Relaxed structures: Pt5S4Se6

The amount of Nb in Pt5S4Se6 was varied, by putting it in place of one Pt atom (site 4 of 5) in cells of 60 and 15 atoms. In each cell the atoms and the lattice relaxed.

Pt5S4Se6 (P3m1), relaxed in LDA (GPAW) (doubtful: it relaxed to a cell whose proportions differ from the given one's by over 8%):
{"group": "P3m1", "cell": {"a": 3.669, "c": 23.134}, "sites": [["Pt", "1a", 0, 0, 0.0031], ["Pt", "1a", 0, 0, 0.2011], ["Pt", "1a", 0, 0, 0.3984], ["Pt", "1a", 0, 0, 0.5961], ["Pt", "1a", 0, 0, 0.7936], ["S", "1b", "1/3", "2/3", 0.1514], ["S", "1b", "1/3", "2/3", 0.3488], ["S", "1b", "1/3", "2/3", 0.5464], ["S", "1b", "1/3", "2/3", 0.7438], ["Se", "1b", "1/3", "2/3", 0.9471], ["Se", "1c", "2/3", "1/3", 0.0593], ["Se", "1c", "2/3", "1/3", 0.2565], ["Se", "1c", "2/3", "1/3", 0.4539], ["Se", "1c", "2/3", "1/3", 0.6515], ["Se", "1c", "2/3", "1/3", 0.849]]}

Pt5S4Se6 (P3m1), relaxed in HSE06+D3(BJ) (our DFT code) (doubtful: it relaxed to a cell whose proportions differ from the given one's by over 8%):
{"group": "P3m1", "cell": {"a": 3.644, "c": 23.672}, "sites": [["Pt", "1a", 0, 0, 0.0034], ["Pt", "1a", 0, 0, 0.201], ["Pt", "1a", 0, 0, 0.3986], ["Pt", "1a", 0, 0, 0.5962], ["Pt", "1a", 0, 0, 0.7939], ["S", "1b", "1/3", "2/3", 0.152], ["S", "1b", "1/3", "2/3", 0.3496], ["S", "1b", "1/3", "2/3", 0.5472], ["S", "1b", "1/3", "2/3", 0.7448], ["Se", "1b", "1/3", "2/3", 0.9484], ["Se", "1c", "2/3", "1/3", 0.0584], ["Se", "1c", "2/3", "1/3", 0.2552], ["Se", "1c", "2/3", "1/3", 0.4527], ["Se", "1c", "2/3", "1/3", 0.6504], ["Se", "1c", "2/3", "1/3", 0.8481]]}

Pt5S4Se6 (P3m1), relaxed in optB88-vdW (CP2K):
{"group": "P3m1", "cell": {"a": 3.71, "c": 25.957}, "sites": [["Pt", "1a", 0, 0, 0.0045], ["Pt", "1a", 0, 0, 0.2015], ["Pt", "1a", 0, 0, 0.398], ["Pt", "1a", 0, 0, 0.5957], ["Pt", "1a", 0, 0, 0.793], ["S", "1b", "1/3", "2/3", 0.155], ["S", "1b", "1/3", "2/3", 0.3516], ["S", "1b", "1/3", "2/3", 0.5492], ["S", "1b", "1/3", "2/3", 0.7465], ["Se", "1b", "1/3", "2/3", 0.9518], ["Se", "1c", "2/3", "1/3", 0.057], ["Se", "1c", "2/3", "1/3", 0.2534], ["Se", "1c", "2/3", "1/3", 0.4501], ["Se", "1c", "2/3", "1/3", 0.6476], ["Se", "1c", "2/3", "1/3", 0.8451]]}

Nb substituting for Pt (site 4 of 5) in Pt5S4Se6 (P3m1), 5% Nb, relaxed in r2SCAN+D3(BJ) (our DFT code):
{"group": "P3m1", "cell": {"a": 7.3, "c": 26.355}, "sites": [["Nb", "1a", 0, 0, 0.3914], ["Pt", "1a", 0, 0, 0.0027], ["Pt", "1a", 0, 0, 0.1977], ["Pt", "1a", 0, 0, 0.5991], ["Pt", "1a", 0, 0, 0.7941], ["Pt", "3d", 0, 0.5, 0.0028], ["Pt", "3d", 0.5, 0, 0.794], ["Pt", "3d", 0.5001, 0.0002, 0.5994], ["Pt", "3d", 0.5001, 0.0003, 0.1973], ["Pt", "3d", 0.5009, 0.0018, 0.4015], ["S", "1c", "2/3", "1/3", 0.1519], ["S", "1c", "2/3", "1/3", 0.3559], ["S", "1c", "2/3", "1/3", 0.5546], ["S", "1c", "2/3", "1/3", 0.7487], ["S", "3d", 0.1665, 0.333, 0.1523], ["S", "3d", 0.1666, 0.3332, 0.7488], ["S", "3d", 0.1667, 0.3335, 0.5538], ["S", "3d", 0.1721, 0.3442, 0.3523], ["Se", "1b", "1/3", "2/3", 0.0534], ["Se", "1b", "1/3", "2/3", 0.2473], ["Se", "1b", "1/3", "2/3", 0.4516], ["Se", "1b", "1/3", "2/3", 0.6495], ["Se", "1b", "1/3", "2/3", 0.8441], ["Se", "1c", "2/3", "1/3", 0.9519], ["Se", "3d", 0.1667, 0.3334, 0.9519], ["Se", "3d", 0.3331, 0.1666, 0.6491], ["Se", "3d", 0.3333, 0.1667, 0.0534], ["Se", "3d", 0.3335, 0.1667, 0.8442], ["Se", "3d", 0.3345, 0.1673, 0.2476], ["Se", "3d", 0.3361, 0.1681, 0.4536]]}

Nb substituting for Pt (site 4 of 5) in Pt5S4Se6 (P3m1), 5% Nb, relaxed in rVV10 (our DFT code):
{"group": "P3m1", "cell": {"a": 7.477, "c": 25.892}, "sites": [["Nb", "1a", 0, 0, 0.3904], ["Pt", "1a", 0, 0, 0.0019], ["Pt", "1a", 0, 0, 0.1979], ["Pt", "1a", 0, 0, 0.5989], ["Pt", "1a", 0, 0, 0.7943], ["Pt", "3d", 0.5, 0, 0.0019], ["Pt", "3d", 0.5, 0, 0.7942], ["Pt", "3d", 0.5002, 0.0003, 0.5991], ["Pt", "3d", 0.5002, 0.0005, 0.1973], ["Pt", "3d", 0.5011, 0.0021, 0.4023], ["S", "1c", "2/3", "1/3", 0.1505], ["S", "1c", "2/3", "1/3", 0.3551], ["S", "1c", "2/3", "1/3", 0.553], ["S", "1c", "2/3", "1/3", 0.7473], ["S", "3d", 0.1665, 0.3329, 0.1509], ["S", "3d", 0.1666, 0.3332, 0.7474], ["S", "3d", 0.1667, 0.3334, 0.5519], ["S", "3d", 0.1706, 0.3413, 0.3516], ["Se", "1b", "1/3", "2/3", 0.0544], ["Se", "1b", "1/3", "2/3", 0.2491], ["Se", "1b", "1/3", "2/3", 0.4541], ["Se", "1b", "1/3", "2/3", 0.6509], ["Se", "1b", "1/3", "2/3", 0.846], ["Se", "1c", "2/3", "1/3", 0.9492], ["Se", "3d", 0.1667, 0.3333, 0.9492], ["Se", "3d", 0.333, 0.1665, 0.6507], ["Se", "3d", 0.3334, 0.1667, 0.0544], ["Se", "3d", 0.3334, 0.1667, 0.4559], ["Se", "3d", 0.3335, 0.1667, 0.8461], ["Se", "3d", 0.3351, 0.1676, 0.2494]]}

Nb substituting for Pt (site 4 of 5) in Pt5S4Se6 (P3m1), 20% Nb, relaxed in r2SCAN+D3(BJ) (our DFT code):
15
Lattice="1.8065 -3.1289 0 -3.613 0 0 0 0 -27.3132" pbc="T T T"
Se -1.806 -1.043 -26.005
Se 0 -2.086 -23.073
Pt 0 0 -21.73
S -1.806 -1.043 -20.517
Se 0 -2.086 -17.818
Pt 0 0 -16.483
S -1.806 -1.043 -15.267
Se 0 -2.086 -12.48
Nb 0 0 -10.874
S -1.806 -1.043 -9.467
Se 0 -2.086 -6.635
Pt 0 0 -5.292
S -1.806 -1.043 -4.083
Se 0 -2.086 -1.411
Pt 0 0 -0.056

Nb substituting for Pt (site 4 of 5) in Pt5S4Se6 (P3m1), 20% Nb, relaxed in rVV10 (our DFT code):
15
Lattice="1.847 -3.199 0 -3.6939 0 0 0 0 -26.9302" pbc="T T T"
Se -1.847 -1.066 -25.574
Se 0 -2.133 -22.814
Pt 0 0 -21.447
S -1.847 -1.066 -20.213
Se 0 -2.133 -17.64
Pt 0 0 -16.282
S -1.847 -1.066 -15.048
Se 0 -2.133 -12.337
Nb 0 0 -10.71
S -1.847 -1.066 -9.3
Se 0 -2.133 -6.554
Pt 0 0 -5.185
S -1.847 -1.066 -3.958
Se 0 -2.133 -1.416
Pt 0 0 -0.034

Nb substituting for Pt (site 4 of 5) in Pt5S4Se6 (P3m1), 20% Nb, relaxed in LDA (GPAW) (doubtful: it relaxed to a cell whose proportions differ from the given one's by over 8%):
15
Lattice="1.8049 -3.1262 0 -3.6098 0 0 0 0 -24.8109" pbc="T T T"
Se -1.805 -1.042 -23.483
Se 0 -2.084 -21.093
Pt 0 0 -19.776
S -1.805 -1.042 -18.595
Se 0 -2.084 -16.388
Pt 0 0 -15.085
S -1.805 -1.042 -13.902
Se 0 -2.084 -11.456
Nb 0 0 -9.871
S -1.805 -1.042 -8.483
Se 0 -2.084 -6.008
Pt 0 0 -4.685
S -1.805 -1.042 -3.515
Se 0 -2.084 -1.333
Pt 0 0 -0.004

Nb substituting for Pt (site 4 of 5) in Pt5S4Se6 (P3m1), 20% Nb, relaxed in r2SCAN+rVV10 (VASP):
15
Lattice="1.8082 -3.1318 0 -3.6163 0 0 0 0 -27.5413" pbc="T T T"
Se -1.808 -1.044 -26.226
Se 0 -2.088 -23.248
Pt 0 0 -21.899
S -1.808 -1.044 -20.684
Se 0 -2.088 -17.951
Pt 0 0 -16.61
S -1.808 -1.044 -15.392
Se 0 -2.088 -12.579
Nb 0 0 -10.969
S -1.808 -1.044 -9.56
Se 0 -2.088 -6.705
Pt 0 0 -5.356
S -1.808 -1.044 -4.145
Se 0 -2.088 -1.415
Pt 0 0 -0.053

Nb substituting for Pt (site 4 of 5) in Pt5S4Se6 (P3m1), 20% Nb, relaxed in HSE06+D3(BJ) (our DFT code):
15
Lattice="1.7946 -3.1083 0 -3.5891 0 0 0 0 -25.1332" pbc="T T T"
Se -1.795 -1.036 -23.799
Se 0 -2.072 -21.374
Pt 0 0 -20.056
S -1.795 -1.036 -18.865
Se 0 -2.072 -16.583
Pt 0 0 -15.274
S -1.795 -1.036 -14.078
Se 0 -2.072 -11.59
Nb 0 0 -9.992
S -1.795 -1.036 -8.577
Se 0 -2.072 -6.081
Pt 0 0 -4.754
S -1.795 -1.036 -3.571
Se 0 -2.072 -1.335
Pt 0 0 -0.003

Nb substituting for Pt (site 4 of 5) in Pt5S4Se6 (P3m1), 20% Nb, relaxed in optB88-vdW (CP2K):
15
Lattice="1.8311 -3.1716 0 -3.6623 0 0 0 0 -27.3502" pbc="T T T"
Se -1.831 -1.057 -26.013
Se 0 -2.114 -23.117
Pt 0 0 -21.736
S -1.831 -1.057 -20.509
Se 0 -2.114 -17.866
Pt 0 0 -16.494
S -1.831 -1.057 -15.265
Se 0 -2.114 -12.515
Nb 0 0 -10.892
S -1.831 -1.057 -9.488
Se 0 -2.114 -6.679
Pt 0 0 -5.297
S -1.831 -1.057 -4.074
Se 0 -2.114 -1.447
Pt 0 0 -0.059
